Crystal record: Sn3PtS4Se4 (P3m1)

Sn3PtS4Se4 was derived from PtSSe (P3m1) by replacing 75% of the Pt by Zr in an ordered pattern, then replacing Zr by Sn.

Method
The DFT code relaxed the cell in r2SCAN+D3(BJ), with the DFT code's soft PAW datasets, plane waves to 500 eV, Gaussian smearing of 0.02 eV. A copy was also relaxed with the hybrid HSE06+D3(BJ) and rVV10.

Computing times, on virtual CPUs of a shared AMD EPYC server
Method | k-points | One run
r2SCAN+D3(BJ) | 4×4×4 | 64 s on 1 CPU
rVV10 | 4×4×4 | 41 s on 1 CPU
r2SCAN+rVV10 | 4×4×4 | 46 s on 1 CPU
HISS | 2×2×2 | 53 s on 1 CPU
HSE06+D3(BJ) | 3×3×3 | 74 s on 2 CPUs
One run is the wall time to compute the 12-atom cell from scratch, at fixed geometry with those k-points, plus any analysis of its bands, orbitals and charges, which differs between methods. Semilocal runs correct the energies, forces and stresses of HSE06+D3(BJ) for a coarse k-mesh, and a single run's time leaves them out.

Spin-orbit coupling is left out of the properties listed below, though the crystal holds Pt. The formation energy's elemental references include the S8 molecule. HSE06+D3(BJ): In tests on layered crystals, this functional made a layer's own lattice about 1% too small, and put the layers about 3% too close. The HSE06+D3(BJ) k-mesh is coarse, which can put its gap about 0.05 eV off.

Properties
Band gap (eV): r2SCAN+D3(BJ) gives 1.31, HSE06+D3(BJ) gives 1.54, rVV10 gives 0.61
Formation energy (eV/atom): r2SCAN+D3(BJ) gives −0.514, HSE06+D3(BJ) gives −0.526, rVV10 gives −0.411
Volume per atom (Å³): r2SCAN+D3(BJ) gives 23.32, HSE06+D3(BJ) gives 21.90, rVV10 gives 23.91
Bulk modulus (GPa): rVV10 gives 40

In r2SCAN+D3(BJ) the gap is indirect; the valence edge is mainly S p and Se p. The hybrid HISS in a DFT program disagrees on the band gap, giving 1.99 eV.

Stability
At 0 K, r2SCAN+D3(BJ) finds no imaginary vibration at the zone centre.

Structure
The crystal is trigonal (P3m1). Its primitive cell in fractional coordinates:
a, b, c = 5.861, 7.425, 7.425 Å; α, β, γ = 60°, 90°, 90°
S 0.2545 0.8333 0.8333
S 0.2291 0.8124 0.3438
S 0.2291 0.3438 0.8124
S 0.2291 0.3438 0.3438
Se 0.7449 0.6575 0.1849
Se 0.7449 0.6575 0.6575
Se 0.7233 0.1667 0.1667
Se 0.7449 0.1849 0.6575
Sn 0.0025 0.0005 0.0005
Sn 0.0025 0.0005 0.499
Sn 0.0025 0.499 0.0005
Pt 0.9958 0.5 0.5